Relaxed structures: Ta3Ru4Cu

In Ta3Ru4Cu, every Ru atom was replaced by Ir or Pt. Each began in the structure of Ta3Ru4Cu, and the atoms and the lattice relaxed within its symmetry.

Ta3Ru4Cu (Pmmm), relaxed in SG4 (VASP):
{"group": "Pmmm", "cell": {"a": 3.243, "b": 4.268, "c": 8.567}, "sites": [["Cu", "1c", 0, 0, 0.5], ["Ru", "1f", 0.5, 0.5, 0], ["Ru", "1h", 0.5, 0.5, 0.5], ["Ru", "2s", 0.5, 0, 0.2455], ["Ta", "1a", 0, 0, 0], ["Ta", "2r", 0, 0.5, 0.2703]]}

Ta3Ru4Cu (Pmmm), relaxed in HISS (our DFT code):
{"group": "Pmmm", "cell": {"a": 3.169, "b": 4.33, "c": 8.663}, "sites": [["Cu", "1c", 0, 0, 0.5], ["Ru", "1f", 0.5, 0.5, 0], ["Ru", "1h", 0.5, 0.5, 0.5], ["Ru", "2s", 0.5, 0, 0.2402], ["Ta", "1a", 0, 0, 0], ["Ta", "2r", 0, 0.5, 0.2723]]}

Ta3Ir4Cu (Pmmm), relaxed in PBEsol (our DFT code):
{"group": "Pmmm", "cell": {"a": 3.735, "b": 3.996, "c": 8.021}, "sites": [["Cu", "1c", 0, 0, 0.5], ["Ir", "1f", 0.5, 0.5, 0], ["Ir", "1h", 0.5, 0.5, 0.5], ["Ir", "2s", 0.5, 0, 0.2558], ["Ta", "1a", 0, 0, 0], ["Ta", "2r", 0, 0.5, 0.258]]}

Ta3Ir4Cu (Pmmm), relaxed in SG4 (VASP):
{"group": "Pmmm", "cell": {"a": 3.733, "b": 4.002, "c": 8.029}, "sites": [["Cu", "1c", 0, 0, 0.5], ["Ir", "1f", 0.5, 0.5, 0], ["Ir", "1h", 0.5, 0.5, 0.5], ["Ir", "2s", 0.5, 0, 0.2557], ["Ta", "1a", 0, 0, 0], ["Ta", "2r", 0, 0.5, 0.2582]]}

Ta3Ir4Cu (Pmmm), relaxed in r2SCAN+SOC (our DFT code):
{"group": "Pmmm", "cell": {"a": 3.735, "b": 4.024, "c": 8.071}, "sites": [["Cu", "1c", 0, 0, 0.5], ["Ir", "1f", 0.5, 0.5, 0], ["Ir", "1h", 0.5, 0.5, 0.5], ["Ir", "2s", 0.5, 0, 0.2553], ["Ta", "1a", 0, 0, 0], ["Ta", "2r", 0, 0.5, 0.2589]]}

Ta3Ir4Cu (Pmmm), relaxed in HSE06 (our DFT code):
{"group": "Pmmm", "cell": {"a": 3.707, "b": 4.033, "c": 8.081}, "sites": [["Cu", "1c", 0, 0, 0.5], ["Ir", "1f", 0.5, 0.5, 0], ["Ir", "1h", 0.5, 0.5, 0.5], ["Ir", "2s", 0.5, 0, 0.2541], ["Ta", "1a", 0, 0, 0], ["Ta", "2r", 0, 0.5, 0.2577]]}

Ta3Ir4Cu (Pmmm), relaxed in HISS (our DFT code):
{"group": "Pmmm", "cell": {"a": 3.683, "b": 4.03, "c": 8.076}, "sites": [["Cu", "1c", 0, 0, 0.5], ["Ir", "1f", 0.5, 0.5, 0], ["Ir", "1h", 0.5, 0.5, 0.5], ["Ir", "2s", 0.5, 0, 0.2536], ["Ta", "1a", 0, 0, 0], ["Ta", "2r", 0, 0.5, 0.2587]]}

Ta3Pt4Cu (Pmmm), relaxed in r2SCAN (our DFT code):
{"group": "Pmmm", "cell": {"a": 3.943, "b": 4.019, "c": 7.86}, "sites": [["Cu", "1c", 0, 0, 0.5], ["Pt", "1f", 0.5, 0.5, 0], ["Pt", "1h", 0.5, 0.5, 0.5], ["Pt", "2r", 0, 0.5, 0.2515], ["Ta", "1a", 0, 0, 0], ["Ta", "2s", 0.5, 0, 0.2536]]}

Ta3Pt4Cu (Pmmm), relaxed in SG4 (VASP):
{"group": "Pmmm", "cell": {"a": 3.917, "b": 4.0, "c": 7.826}, "sites": [["Cu", "1c", 0, 0, 0.5], ["Pt", "1f", 0.5, 0.5, 0], ["Pt", "1h", 0.5, 0.5, 0.5], ["Pt", "2r", 0, 0.5, 0.2515], ["Ta", "1a", 0, 0, 0], ["Ta", "2s", 0.5, 0, 0.2542]]}

Ta3Pt4Cu (Pmmm), relaxed in r2SCAN+SOC (our DFT code):
{"group": "Pmmm", "cell": {"a": 3.942, "b": 4.018, "c": 7.848}, "sites": [["Cu", "1c", 0, 0, 0.5], ["Pt", "1f", 0.5, 0.5, 0], ["Pt", "1h", 0.5, 0.5, 0.5], ["Pt", "2r", 0, 0.5, 0.2514], ["Ta", "1a", 0, 0, 0], ["Ta", "2s", 0.5, 0, 0.2542]]}

Ta3Pt4Cu (Pmmm), relaxed in HSE06 (our DFT code):
{"group": "Pmmm", "cell": {"a": 3.94, "b": 4.018, "c": 7.848}, "sites": [["Cu", "1c", 0, 0, 0.5], ["Pt", "1f", 0.5, 0.5, 0], ["Pt", "1h", 0.5, 0.5, 0.5], ["Pt", "2r", 0, 0.5, 0.2499], ["Ta", "1a", 0, 0, 0], ["Ta", "2s", 0.5, 0, 0.2538]]}

Ta3Pt4Cu (Pmmm), relaxed in HISS (our DFT code):
{"group": "Pmmm", "cell": {"a": 3.915, "b": 4.018, "c": 7.832}, "sites": [["Cu", "1c", 0, 0, 0.5], ["Pt", "1f", 0.5, 0.5, 0], ["Pt", "1h", 0.5, 0.5, 0.5], ["Pt", "2r", 0, 0.5, 0.2492], ["Ta", "1a", 0, 0, 0], ["Ta", "2s", 0.5, 0, 0.2555]]}

Ta3Pt4Cu (Pmmm), held on the lattice of Ta3Ru4Cu, relaxed in r2SCAN (our DFT code):
{"group": "Pmmm", "cell": {"a": 3.231, "b": 4.308, "c": 8.63}, "sites": [["Cu", "1c", 0, 0, 0.5], ["Pt", "1f", 0.5, 0.5, 0], ["Pt", "1h", 0.5, 0.5, 0.5], ["Pt", "2s", 0.5, 0, 0.2786], ["Ta", "1a", 0, 0, 0], ["Ta", "2r", 0, 0.5, 0.2442]]}

Ta3Pt4Cu (Pmmm), held on the lattice of Ta3Ru4Cu, relaxed in SG4 (VASP):
{"group": "Pmmm", "cell": {"a": 3.243, "b": 4.268, "c": 8.567}, "sites": [["Cu", "1c", 0, 0, 0.5], ["Pt", "1f", 0.5, 0.5, 0], ["Pt", "1h", 0.5, 0.5, 0.5], ["Pt", "2s", 0.5, 0, 0.278], ["Ta", "1a", 0, 0, 0], ["Ta", "2r", 0, 0.5, 0.2438]]}

Ta3Pt4Cu (Pmmm), held on the lattice of Ta3Ru4Cu, relaxed in r2SCAN+SOC (our DFT code):
{"group": "Pmmm", "cell": {"a": 3.229, "b": 4.309, "c": 8.63}, "sites": [["Cu", "1c", 0, 0, 0.5], ["Pt", "1f", 0.5, 0.5, 0], ["Pt", "1h", 0.5, 0.5, 0.5], ["Pt", "2s", 0.5, 0, 0.2791], ["Ta", "1a", 0, 0, 0], ["Ta", "2r", 0, 0.5, 0.2442]]}

Ta3Pt4Cu (Pmmm), held on the lattice of Ta3Ru4Cu, relaxed in HSE06 (our DFT code):
{"group": "Pmmm", "cell": {"a": 3.189, "b": 4.331, "c": 8.665}, "sites": [["Cu", "1c", 0, 0, 0.5], ["Pt", "1f", 0.5, 0.5, 0], ["Pt", "1h", 0.5, 0.5, 0.5], ["Pt", "2s", 0.5, 0, 0.2784], ["Ta", "1a", 0, 0, 0], ["Ta", "2r", 0, 0.5, 0.2453]]}

Ta3Pt4Cu (Pmmm), held on the lattice of Ta3Ru4Cu, relaxed in HISS (our DFT code):
{"group": "Pmmm", "cell": {"a": 3.171, "b": 4.33, "c": 8.662}, "sites": [["Cu", "1c", 0, 0, 0.5], ["Pt", "1f", 0.5, 0.5, 0], ["Pt", "1h", 0.5, 0.5, 0.5], ["Pt", "2s", 0.5, 0, 0.279], ["Ta", "1a", 0, 0, 0], ["Ta", "2r", 0, 0.5, 0.2462]]}
